Relaxed structures: Cu2PbGeO4

In Cu2PbGeO4, every Pb atom was replaced by Cd, Sn or Ba. Each began in the structure of Cu2PbGeO4, and the atoms and the lattice relaxed within its symmetry.

Cu2PbGeO4 (P-3m1), unstable to distortion according to a learned potential, relaxed in PBE (VASP):
{"group": "P-3m1", "cell": {"a": 3.462, "c": 11.803}, "sites": [["Cu", "2d", "1/3", "2/3", 0.264], ["Ge", "1b", 0, 0, 0.5], ["O", "2d", "1/3", "2/3", 0.1114], ["O", "2d", "1/3", "2/3", 0.4189], ["Pb", "1a", 0, 0, 0]]}

Cu2CdGeO4 (P-3m1), spin-polarized, unstable to distortion according to a learned potential, relaxed in PBE (VASP):
{"group": "P-3m1", "cell": {"a": 3.302, "c": 11.707}, "sites": [["Cd", "1a", 0, 0, 0], ["Cu", "2d", "1/3", "2/3", 0.2576], ["Ge", "1b", 0, 0, 0.5], ["O", "2d", "1/3", "2/3", 0.1058], ["O", "2d", "1/3", "2/3", 0.4174]]}

Cu2CdGeO4 (P-3m1), held on the lattice of Cu2PbGeO4, spin-polarized, relaxed in PBE (VASP):
{"group": "P-3m1", "cell": {"a": 3.462, "c": 11.803}, "sites": [["Cd", "1a", 0, 0, 0], ["Cu", "2d", "1/3", "2/3", 0.2566], ["Ge", "1b", 0, 0, 0.5], ["O", "2d", "1/3", "2/3", 0.1041], ["O", "2d", "1/3", "2/3", 0.4156]]}
